Pt3Cd3SnSb (Pmm2)

Pt3Cd3SnSb was built from Pt3Zn3SnSb (Pmm2; itself made from Ag3Sn by substitution) by replacing Zn by Cd.

Method
PBE: plane-wave DFT (VASP), gave the structure

Computing times, on virtual CPUs of a shared server
Method | k-points | One run
PBE (VASP) | 8×6×8 | 4.1 min on 2 CPUs
r2SCAN (VASP) | 8×6×8 | 4.3 min on 12 CPUs
One run is the wall time to compute the 8-atom cell from scratch, at fixed geometry with those k-points, plus any analysis of its bands, orbitals and charges, which differs between methods.

The cell's proportions changed by 50% as it relaxed. A machine-learned potential finds that this structure, once disturbed, distorts and gains at least 14 meV per atom. The density of states is a broadened average over interpolated bands, and can be 20% or more from the value at the Fermi level itself.

Structure
The crystal is orthorhombic (Pmm2). Its primitive cell in POSCAR format:
Pt3Cd3SnSb
1.0
0 0 4.1573
-7.0559 0 0
0 -5.9479 0
Cd Sn Sb Pt
3 1 1 3
Direct
0.5 0 0.7708
0 0.281 0.8619
0 0.719 0.8619
0 0 0.3607
0.5 0.5 0.5069
0 0.5 0.2391
0.5 0.21 0.1993
0.5 0.79 0.1993

Properties
Property | PBE
Formation energy (eV/atom) | −0.177
Volume per atom (Å³) | 21.81
Density of states at E_F (states/eV per atom) | 0.31

It has no band gap in PBE. Local-orbital PBEsol in the program SIESTA has no result, as it relaxes the crystal to another structure. The machine-learned potential SevenNet-l3i5 has no result, as it relaxes the crystal to another structure.